Relaxed structures: Pt2GeSi

Shear strain was applied to Pt2GeSi between [001] and [100]. The strain is the decrease of the right angle between them, in hundredths of a radian. Indices refer to the conventional cell of the ordered crystal (Pmc21). Only the atoms relaxed in the strained cells.

Pt2GeSi (Pmc21), +1.12% shear strain between [001] and [100], relaxed in PBEsol:
{"group": "Pc", "cell": {"a": 3.658, "b": 6.011, "c": 5.66, "beta": 90.64}, "sites": [["Ge", "2a", 0.499, 0.1609, 0.319], ["Pt", "2a", 0.4997, 0.45, 0.0029], ["Pt", "2a", 0.9999, 0.0682, 0.9957], ["Si", "2a", 0.0014, 0.3362, 0.6825]]}

Pt2GeSi (Pmc21), +2.25% shear strain between [001] and [100], relaxed in PBEsol:
{"group": "Pc", "cell": {"a": 3.658, "b": 6.011, "c": 5.66, "beta": 91.29}, "sites": [["Ge", "2a", 0.498, 0.1609, 0.3192], ["Pt", "2a", 0.4994, 0.4499, 0.0031], ["Pt", "2a", 0.9998, 0.0683, 0.9955], ["Si", "2a", 0.0028, 0.3361, 0.6822]]}

Pt2GeSi (Pmc21), +3.38% shear strain between [001] and [100], relaxed in PBEsol:
{"group": "Pc", "cell": {"a": 3.658, "b": 6.011, "c": 5.661, "beta": 91.94}, "sites": [["Ge", "2a", 0.497, 0.161, 0.3195], ["Pt", "2a", 0.4991, 0.4498, 0.0034], ["Pt", "2a", 0.9997, 0.0684, 0.9952], ["Si", "2a", 0.0042, 0.3359, 0.6819]]}
